MnBi2S4 (R-3m)

The starting structure is that of MnBi2Te4 (R-3m), with Te replaced by S.

The geometry is from rev-vdW-DF2 (VASP, 500 eV cutoff) under symmetry constraints.

Computing times, on virtual CPUs of a shared server
Method | k-points | One run
rev-vdW-DF2 (VASP) | 7×7×7 | 3.5 min on 8 CPUs
One run is the wall time to compute the 7-atom cell from scratch, at fixed geometry with those k-points, plus any analysis of its bands, orbitals and charges, which differs between methods.

Spin-orbit coupling is left out of the properties listed below, though the crystal holds Bi. The formation energy's elemental references include antiferromagnetic fcc Mn and the S8 molecule. The spins were started parallel, and another order may lie lower.

Trigonal, R-3m (No. 166, hexagonal axes), with a = 3.918 Å, c = 36.940 Å
S 6c (0, 0, 0.1299), 6c (0, 0, 0.2975)
Mn 3a (0, 0, 0)
Bi 6c (0, 0, 0.4226)

Mn has 6 S at 2.62 Å; Bi has 6 S at 2.72 to 3.00 Å.

Band gap (eV): rev-vdW-DF2 gives 0.79
Formation energy (eV/atom): rev-vdW-DF2 gives −0.477
Spin moment per atom (μB): rev-vdW-DF2 gives 0.71
Volume per atom (Å³): rev-vdW-DF2 gives 23.39

In rev-vdW-DF2 the valence edge is mainly S p and Mn d; the conduction edge is mainly Bi p and S s.